Relaxed structures: CaTi4P6O24

A uniaxial stress strained CaTi4P6O24 along [0001]. Positive strain is tensile. Indices refer to the conventional cell of the ordered crystal (R-3). The atoms and the rest of the lattice relaxed, so that the only stress is the imposed one.

CaTi4P6O24 (R-3), +0.75% uniaxial strain along [0001], relaxed in PBEsol (VASP):
{"group": "R-3", "cell": {"a": 8.436, "c": 22.086}, "sites": [["Ca", "3a", 0, 0, 0], ["O", "18f", 0.0019, 0.8134, 0.1929], ["O", "18f", 0.0038, 0.179, 0.0863], ["O", "18f", 0.0625, 0.2139, 0.4054], ["O", "18f", 0.0625, 0.211, 0.6942], ["P", "18f", 0.0059, 0.287, 0.7477], ["Ti", "6c", 0, 0, 0.1477], ["Ti", "6c", 0, 0, 0.3588]]}

CaTi4P6O24 (R-3), +1.5% uniaxial strain along [0001], relaxed in PBEsol (VASP):
{"group": "R-3", "cell": {"a": 8.407, "c": 22.25}, "sites": [["Ca", "3a", 0, 0, 0], ["O", "18f", 0.0031, 0.1894, 0.1931], ["O", "18f", 0.0057, 0.8256, 0.0867], ["O", "18f", 0.0648, 0.8498, 0.4043], ["O", "18f", 0.0659, 0.8537, 0.6948], ["P", "18f", 0.0058, 0.7191, 0.7477], ["Ti", "6c", 0, 0, 0.1478], ["Ti", "6c", 0, 0, 0.358]]}

CaTi4P6O24 (R-3), +2.25% uniaxial strain along [0001], relaxed in PBEsol (VASP):
{"group": "R-3", "cell": {"a": 8.375, "c": 22.415}, "sites": [["Ca", "3a", 0, 0, 0], ["O", "18f", 0.0046, 0.1904, 0.1934], ["O", "18f", 0.0079, 0.8265, 0.0871], ["O", "18f", 0.0671, 0.8509, 0.4032], ["O", "18f", 0.0695, 0.856, 0.6955], ["P", "18f", 0.0057, 0.7193, 0.7477], ["Ti", "6c", 0, 0, 0.148], ["Ti", "6c", 0, 0, 0.3572]]}

CaTi4P6O24 (R-3), +2.25% uniaxial strain along [0001], other dimensions held, relaxed in PBEsol (VASP):
{"group": "R-3", "cell": {"a": 8.468, "c": 22.415}, "sites": [["Ca", "3a", 0, 0, 0], ["O", "18f", 0.0025, 0.1779, 0.9128], ["O", "18f", 0.0068, 0.1899, 0.1938], ["O", "18f", 0.057, 0.8452, 0.4044], ["O", "18f", 0.06, 0.8504, 0.6946], ["P", "18f", 0.0058, 0.7193, 0.7477], ["Ti", "6c", 0, 0, 0.1485], ["Ti", "6c", 0, 0, 0.3581]]}
